TaAg3Pt (Cm)

TaAg3Pt was modelled from VAu4 (I4/m) by replacing Au by Ag, then replacing V by Ta, then replacing 25% of the Ag by Pt in an ordered pattern.

How was it computed?
The DFT code relaxed the cell in r2SCAN, with the DFT code's soft PAW datasets, plane waves to 500 eV, Gaussian smearing of 0.1 eV. A copy was also relaxed with PBEsol.

Computing times, on virtual CPUs of a shared AMD EPYC server
Method | k-points | One run
r2SCAN | 10×10×10 | 3.8 min on 1 CPU
PBEsol | 10×10×10 | 1.9 min on 1 CPU
One run is the wall time to compute the 5-atom cell from scratch, at fixed geometry with those k-points, plus any analysis of its bands, orbitals and charges, which differs between methods.

The density of states is a broadened average over interpolated bands, and can be 20% or more from the value at the Fermi level itself.

Where are the atoms?
The crystal is monoclinic (Cm). Its primitive cell in POSCAR format:
TaAg3Pt
1.0
3.1679 3.1312 -1.9504
-3.1679 -3.1312 -1.9504
-3.422 3.3842 1.9504
Ta Pt Ag
1 1 3
Direct
0.9799 0.9902 0.9701
0.2224 0.614 0.8364
0.8004 0.4032 0.2035
0.6033 0.7988 0.4021
0.394 0.1938 0.5878

What does the calculation predict?
Property | r2SCAN | PBEsol
Formation energy (eV/atom) | 0.011 | −0.025
Volume per atom (Å³) | 16.72 | 16.29
Bulk modulus (GPa) | 154 | 171
Density of states within 0.4 eV of E_F (states/eV per atom) | 0.38 | 0.42
Shear modulus (GPa) | 55 | 62
Debye temperature from elasticity (K) | 260 | 274

It has no band gap in r2SCAN. The machine-learned potential SevenNet-0 has no result, as it relaxes the crystal to another structure. The force field EAM has no result, as it relaxes the crystal to another structure.

What is known of its stability?
At 0 K, PBEsol finds no imaginary vibration at the zone centre.